Relaxed structures: CdSnGeZnO4

Shear strain was applied to CdSnGeZnO4 between [010] and [001]. The strain is the decrease of the right angle between them, in hundredths of a radian. Indices refer to the conventional cell of the ordered crystal (Pm). Only the atoms relaxed in the strained cells.

CdSnGeZnO4 (Pm), relaxed in r2SCAN (our DFT code):
{"group": "Pm", "cell": {"a": 4.756, "b": 3.172, "c": 7.708, "beta": 91.43}, "sites": [["Cd", "1a", 0.3243, 0, 0.6908], ["Ge", "1a", 0.3579, 0, 0.1693], ["O", "1a", 0.0112, 0, 0.4197], ["O", "1a", 0.5658, 0, 0.9527], ["O", "1b", 0.0056, 0.5, 0.7255], ["O", "1b", 0.1461, 0.5, 0.1034], ["Sn", "1b", 0.7722, 0.5, 0.4922], ["Zn", "1b", 0.8169, 0.5, 0.9464]]}

CdSnGeZnO4 (Pm), relaxed in optB86b-vdW (VASP):
{"group": "Pm", "cell": {"a": 4.711, "b": 3.233, "c": 7.663, "beta": 90.57}, "sites": [["Cd", "1a", 0.3269, 0, 0.6945], ["Ge", "1a", 0.3458, 0, 0.1831], ["O", "1a", 0.0377, 0, 0.4129], ["O", "1a", 0.5629, 0, 0.9515], ["O", "1b", 0.005, 0.5, 0.7199], ["O", "1b", 0.1312, 0.5, 0.112], ["Sn", "1b", 0.78, 0.5, 0.48], ["Zn", "1b", 0.8105, 0.5, 0.9462]]}

CdSnGeZnO4 (Pm), relaxed in r2SCAN+D3(BJ) (our DFT code):
{"group": "Pm", "cell": {"a": 4.7, "b": 3.164, "c": 7.577, "beta": 91.06}, "sites": [["Cd", "1a", 0.3276, 0, 0.691], ["Ge", "1a", 0.353, 0, 0.178], ["O", "1a", 0.0208, 0, 0.4124], ["O", "1a", 0.5636, 0, 0.9559], ["O", "1b", 0.0045, 0.5, 0.7225], ["O", "1b", 0.1434, 0.5, 0.1087], ["Sn", "1b", 0.7724, 0.5, 0.4839], ["Zn", "1b", 0.8147, 0.5, 0.9476]]}

CdSnGeZnO4 (Pm), relaxed in MS-PBEl (VASP):
{"group": "Pm", "cell": {"a": 4.843, "b": 3.196, "c": 7.821, "beta": 91.94}, "sites": [["Cd", "1a", 0.325, 0, 0.6885], ["Ge", "1a", 0.3613, 0, 0.1655], ["O", "1a", 0.5694, 0, 0.9533], ["O", "1a", 0.999, 0, 0.4213], ["O", "1b", 0.0068, 0.5, 0.7266], ["O", "1b", 0.1516, 0.5, 0.1], ["Sn", "1b", 0.7674, 0.5, 0.4984], ["Zn", "1b", 0.8196, 0.5, 0.9464]]}

CdSnGeZnO4 (Pm), relaxed in PBE0+SOC (our DFT code):
{"group": "Pm", "cell": {"a": 4.804, "b": 3.171, "c": 7.797, "beta": 91.64}, "sites": [["Cd", "1a", 0.3226, 0, 0.6921], ["Ge", "1a", 0.3615, 0, 0.1632], ["O", "1a", 0.569, 0, 0.951], ["O", "1a", 0.9955, 0, 0.4236], ["O", "1b", 0.0092, 0.5, 0.7264], ["O", "1b", 0.1509, 0.5, 0.0982], ["Sn", "1b", 0.7712, 0.5, 0.5001], ["Zn", "1b", 0.8201, 0.5, 0.9453]]}

CdSnGeZnO4 (Pm), +1.5% shear strain between [010] and [001], relaxed in r2SCAN (our DFT code):
8
Lattice="-0.0004 -0.086 4.7545 3.1717 0.0244 -0.0002 0.0563 7.7031 -0.0518" pbc="T T T"
O 0.032 3.231 0.032
O 1.62 5.6 -0.011
O 1.593 0.796 0.689
Cd 3.209 5.318 1.506
Ge 3.171 1.299 1.693
O 0.057 7.291 2.641
Sn 1.615 3.736 3.646
Zn 1.643 7.232 3.835

CdSnGeZnO4 (Pm), +1.5% shear strain between [010] and [001], relaxed in PBEsol (our DFT code):
8
Lattice="-0.0004 -0.0513 4.6755 3.1905 0.0239 0 0.0567 7.5507 0.0024" pbc="T T T"
O 1.626 5.45 0.034
O 0.023 3.088 0.154
O 1.61 0.842 0.64
Cd 3.223 5.247 1.538
Ge 3.199 1.394 1.613
O 0.061 7.185 2.636
Sn 1.616 3.594 3.626
Zn 1.656 7.12 3.795

CdSnGeZnO4 (Pm), +1.5% shear strain between [010] and [001], relaxed in optB86b-vdW (VASP):
8
Lattice="-0.0004 -0.0499 4.7106 3.2333 0.0243 0 0.0574 7.6606 0.0064" pbc="T T T"
O 1.646 5.526 0.028
O 0.024 3.161 0.181
O 1.633 0.864 0.619
Cd 3.264 5.329 1.545
Ge 0.011 1.386 1.629
O 0.062 7.26 2.659
Sn 1.638 3.65 3.677
Zn 1.678 7.22 3.824

CdSnGeZnO4 (Pm), +1.5% shear strain between [010] and [001], relaxed in MS-PBEl (VASP):
8
Lattice="-0.0004 -0.076 4.826 3.1989 0.0247 -0.0001 0.0568 7.7909 -0.0349" pbc="T T T"
O 0.031 3.251 0.012
O 1.629 5.662 0.017
O 1.608 0.792 0.701
Cd 3.231 5.374 1.563
Ge 3.201 1.314 1.702
O 0.061 7.385 2.703
Sn 1.626 3.824 3.712
Zn 1.663 7.33 3.91

CdSnGeZnO4 (Pm), +1.5% shear strain between [010] and [001], relaxed in HSE06 (our DFT code):
8
Lattice="-0.0004 -0.0995 4.8063 3.1727 0.0247 -0.0002 0.0564 7.7996 -0.0725" pbc="T T T"
O 1.626 5.678 -0.009
O 1.587 0.762 0.721
Cd 0.043 5.365 1.498
Ge 3.167 1.26 1.727
O 3.225 7.388 2.667
Sn 1.619 3.835 3.669
Zn 1.639 7.303 3.874
O 0.037 3.208 4.752

CdSnGeZnO4 (Pm), +1.5% shear strain between [010] and [001], relaxed in PBE0+SOC (our DFT code):
8
Lattice="-0.0004 -0.0953 4.8036 3.1716 0.0247 -0.0002 0.0563 7.799 -0.0658" pbc="T T T"
O 1.625 5.677 -0.003
O 1.586 0.762 0.718
Cd 0.043 5.369 1.504
Ge 3.166 1.262 1.725
O 3.224 7.387 2.672
Sn 1.619 3.841 3.672
Zn 1.639 7.306 3.878
O 0.037 3.21 4.752

CdSnGeZnO4 (Pm), +3% shear strain between [010] and [001], relaxed in r2SCAN (our DFT code):
8
Lattice="-0.0008 -0.086 4.7545 3.1717 0.0488 -0.0003 0.1127 7.7031 -0.0518" pbc="T T T"
O 0.065 3.231 0.029
O 1.654 5.613 -0.01
O 1.599 0.807 0.691
Cd 3.245 5.342 1.506
Ge 3.171 1.322 1.693
O 0.114 7.291 2.641
Sn 1.643 3.75 3.645
Zn 1.7 7.245 3.835

CdSnGeZnO4 (Pm), +3% shear strain between [010] and [001], relaxed in PBEsol (our DFT code):
8
Lattice="-0.0008 -0.0513 4.6755 3.1905 0.0478 0 0.1133 7.5507 0.0024" pbc="T T T"
O 1.658 5.462 0.034
O 0.047 3.087 0.152
O 1.625 0.853 0.641
Cd 3.256 5.271 1.538
Ge 3.208 1.417 1.614
O 0.122 7.186 2.637
Sn 1.637 3.607 3.626
Zn 1.717 7.132 3.795

CdSnGeZnO4 (Pm), +3% shear strain between [010] and [001], relaxed in optB86b-vdW (VASP):
8
Lattice="-0.0008 -0.0499 4.7106 3.2333 0.0485 0 0.1149 7.6606 0.0064" pbc="T T T"
O 1.677 5.539 0.029
O 0.049 3.16 0.179
O 1.649 0.875 0.619
Cd 3.295 5.353 1.545
Ge 0.021 1.385 1.629
O 0.124 7.261 2.659
Sn 1.66 3.663 3.677
Zn 1.74 7.232 3.824

CdSnGeZnO4 (Pm), +3% shear strain between [010] and [001], relaxed in MS-PBEl (VASP):
8
Lattice="-0.0008 -0.076 4.826 3.1989 0.0493 -0.0002 0.1136 7.7909 -0.0349" pbc="T T T"
O 0.067 3.251 0.005
O 1.671 5.674 0.017
O 1.611 0.802 0.705
Cd 3.276 5.399 1.561
Ge 3.197 1.337 1.705
O 0.112 7.386 2.706
Sn 1.659 3.838 3.709
Zn 1.711 7.341 3.913

CdSnGeZnO4 (Pm), +3% shear strain between [010] and [001], relaxed in HSE06 (our DFT code):
8
Lattice="-0.0008 -0.0995 4.8063 3.1727 0.0494 -0.0005 0.1127 7.7996 -0.0725" pbc="T T T"
O 1.665 5.69 -0.009
O 1.587 0.773 0.723
Cd 0.086 5.365 1.498
Ge 3.16 1.284 1.728
O 3.278 7.414 2.669
Sn 1.653 3.849 3.666
Zn 1.692 7.315 3.875
O 0.074 3.208 4.749

CdSnGeZnO4 (Pm), +3% shear strain between [010] and [001], relaxed in PBE0+SOC (our DFT code):
8
Lattice="-0.0008 -0.0953 4.8036 3.1716 0.0494 -0.0004 0.1127 7.799 -0.0658" pbc="T T T"
O 1.665 5.689 -0.002
O 1.586 0.772 0.72
Cd 0.086 5.37 1.504
Ge 3.159 1.285 1.725
O 3.277 7.414 2.673
Sn 1.652 3.854 3.669
Zn 1.692 7.318 3.879
O 0.074 3.209 4.748

CdSnGeZnO4 (Pm), +4.5% shear strain between [010] and [001], relaxed in r2SCAN (our DFT code):
8
Lattice="-0.0012 -0.086 4.7545 3.1717 0.0732 -0.0005 0.169 7.7031 -0.0518" pbc="T T T"
O 0.098 3.231 0.025
O 1.689 5.626 -0.01
O 1.605 0.816 0.693
Cd 3.283 5.366 1.506
Ge 3.17 1.345 1.694
O 0.17 7.292 2.643
Sn 1.673 3.765 3.642
Zn 1.756 7.257 3.836

CdSnGeZnO4 (Pm), +4.5% shear strain between [010] and [001], relaxed in PBEsol (our DFT code):
8
Lattice="-0.0012 -0.0513 4.6755 3.1905 0.0717 0 0.17 7.5507 0.0024" pbc="T T T"
O 1.69 5.475 0.035
O 0.07 3.086 0.15
O 1.639 0.862 0.643
Cd 3.289 5.297 1.538
Ge 3.215 1.44 1.614
O 0.183 7.187 2.638
Sn 1.658 3.62 3.625
Zn 1.778 7.144 3.796

CdSnGeZnO4 (Pm), +4.5% shear strain between [010] and [001], relaxed in optB86b-vdW (VASP):
8
Lattice="-0.0012 -0.0499 4.7106 3.2333 0.0728 0.0001 0.1723 7.6606 0.0064" pbc="T T T"
O 1.707 5.552 0.029
O 0.073 3.159 0.178
O 1.665 0.885 0.62
Cd 3.327 5.378 1.545
Ge 3.264 1.457 1.629
O 0.186 7.262 2.659
Sn 1.682 3.676 3.676
Zn 1.802 7.244 3.824

CdSnGeZnO4 (Pm), +4.5% shear strain between [010] and [001], relaxed in r2SCAN+D3(BJ) (our DFT code):
8
Lattice="-0.0012 -0.0703 4.6994 3.1633 0.072 -0.0003 0.1686 7.5797 -0.0281" pbc="T T T"
O 1.674 5.514 0.001
O 0.079 3.126 0.081
O 1.618 0.846 0.673
Cd 3.262 5.287 1.519
Ge 3.18 1.393 1.656
O 0.181 7.206 2.624
Sn 1.651 3.653 3.614
Zn 1.763 7.16 3.803

CdSnGeZnO4 (Pm), +4.5% shear strain between [010] and [001], relaxed in MS-PBEl (VASP):
8
Lattice="-0.0012 -0.076 4.826 3.1989 0.074 -0.0003 0.1705 7.7909 -0.0349" pbc="T T T"
O 0.108 3.251 -0.001
O 1.721 5.687 0.017
O 1.608 0.811 0.709
Cd 0.132 5.35 1.561
Ge 3.181 1.36 1.707
O 3.358 7.462 2.708
Sn 1.695 3.853 3.705
Zn 1.756 7.354 3.914

CdSnGeZnO4 (Pm), +4.5% shear strain between [010] and [001], relaxed in HSE06 (our DFT code):
8
Lattice="-0.0012 -0.0995 4.8063 3.1727 0.0741 -0.0007 0.1691 7.7996 -0.0725" pbc="T T T"
O 1.704 5.703 -0.009
O 1.585 0.783 0.725
Cd 0.129 5.365 1.497
Ge 3.153 1.306 1.729
O 3.331 7.44 2.671
Sn 1.687 3.864 3.664
Zn 1.745 7.327 3.876
O 0.113 3.209 4.743

CdSnGeZnO4 (Pm), +4.5% shear strain between [010] and [001], relaxed in PBE0+SOC (our DFT code):
8
Lattice="-0.0012 -0.0953 4.8036 3.1716 0.0741 -0.0006 0.169 7.799 -0.0658" pbc="T T T"
O 1.704 5.702 -0.002
O 1.585 0.782 0.723
Cd 0.129 5.37 1.504
Ge 3.152 1.308 1.727
O 3.33 7.439 2.675
Sn 1.686 3.869 3.667
Zn 1.744 7.33 3.88
O 0.112 3.211 4.743
